Relaxed structures: Na3As

In Na3As, every As atom was replaced by P or Bi. Each began in the structure of Na3As, and the atoms and the lattice relaxed within its symmetry.

Na3As (Fm-3m), relaxed in PBEsol (GPAW):
{"group": "Fm-3m", "cell": {"a": 7.091}, "sites": [["As", "4a", 0, 0, 0], ["Na", "4b", 0, 0, 0.5], ["Na", "8c", 0.25, 0.25, 0.25]]}

Na3As (Fm-3m), relaxed in PBE (Quantum ESPRESSO):
{"group": "Fm-3m", "cell": {"a": 7.177}, "sites": [["As", "4a", 0, 0, 0], ["Na", "4b", 0, 0, 0.5], ["Na", "8c", 0.25, 0.25, 0.25]]}

Na3As (Fm-3m), relaxed in PW91 (SIESTA):
{"group": "Fm-3m", "cell": {"a": 7.18}, "sites": [["As", "4a", 0, 0, 0], ["Na", "4b", 0, 0, 0.5], ["Na", "8c", 0.25, 0.25, 0.25]]}

Na3P (Fm-3m), relaxed in PBEsol (GPAW):
{"group": "Fm-3m", "cell": {"a": 6.927}, "sites": [["Na", "4b", 0, 0, 0.5], ["Na", "8c", 0.25, 0.25, 0.25], ["P", "4a", 0, 0, 0]]}

Na3P (Fm-3m), relaxed in PBE (Quantum ESPRESSO):
{"group": "Fm-3m", "cell": {"a": 7.0}, "sites": [["Na", "4b", 0, 0, 0.5], ["Na", "8c", 0.25, 0.25, 0.25], ["P", "4a", 0, 0, 0]]}

Na3P (Fm-3m), relaxed in r2SCAN (GPAW):
{"group": "Fm-3m", "cell": {"a": 6.926}, "sites": [["Na", "4b", 0, 0, 0.5], ["Na", "8c", 0.25, 0.25, 0.25], ["P", "4a", 0, 0, 0]]}

Na3P (Fm-3m), relaxed in PW91 (SIESTA):
{"group": "Fm-3m", "cell": {"a": 7.008}, "sites": [["Na", "4b", 0, 0, 0.5], ["Na", "8c", 0.25, 0.25, 0.25], ["P", "4a", 0, 0, 0]]}

Na3Bi (Fm-3m), relaxed in PBEsol (GPAW):
{"group": "Fm-3m", "cell": {"a": 7.594}, "sites": [["Bi", "4a", 0, 0, 0], ["Na", "4b", 0, 0, 0.5], ["Na", "8c", 0.25, 0.25, 0.25]]}

Na3Bi (Fm-3m), relaxed in PBE (Quantum ESPRESSO):
{"group": "Fm-3m", "cell": {"a": 7.7}, "sites": [["Bi", "4a", 0, 0, 0], ["Na", "4b", 0, 0, 0.5], ["Na", "8c", 0.25, 0.25, 0.25]]}

Na3Bi (Fm-3m), relaxed in PW91 (SIESTA):
{"group": "Fm-3m", "cell": {"a": 7.706}, "sites": [["Bi", "4a", 0, 0, 0], ["Na", "4b", 0, 0, 0.5], ["Na", "8c", 0.25, 0.25, 0.25]]}

Na3P (Fm-3m), held on the lattice of Na3As, relaxed in PBEsol (GPAW):
{"group": "Fm-3m", "cell": {"a": 7.091}, "sites": [["Na", "4b", 0, 0, 0.5], ["Na", "8c", 0.25, 0.25, 0.25], ["P", "4a", 0, 0, 0]]}

Na3P (Fm-3m), held on the lattice of Na3As, relaxed in PBE (Quantum ESPRESSO):
{"group": "Fm-3m", "cell": {"a": 7.177}, "sites": [["Na", "4b", 0, 0, 0.5], ["Na", "8c", 0.25, 0.25, 0.25], ["P", "4a", 0, 0, 0]]}

Na3P (Fm-3m), held on the lattice of Na3As, relaxed in r2SCAN (GPAW):
{"group": "Fm-3m", "cell": {"a": 7.084}, "sites": [["Na", "4b", 0, 0, 0.5], ["Na", "8c", 0.25, 0.25, 0.25], ["P", "4a", 0, 0, 0]]}

Na3P (Fm-3m), held on the lattice of Na3As, relaxed in PW91 (SIESTA):
{"group": "Fm-3m", "cell": {"a": 7.181}, "sites": [["Na", "4b", 0, 0, 0.5], ["Na", "8c", 0.25, 0.25, 0.25], ["P", "4a", 0, 0, 0]]}
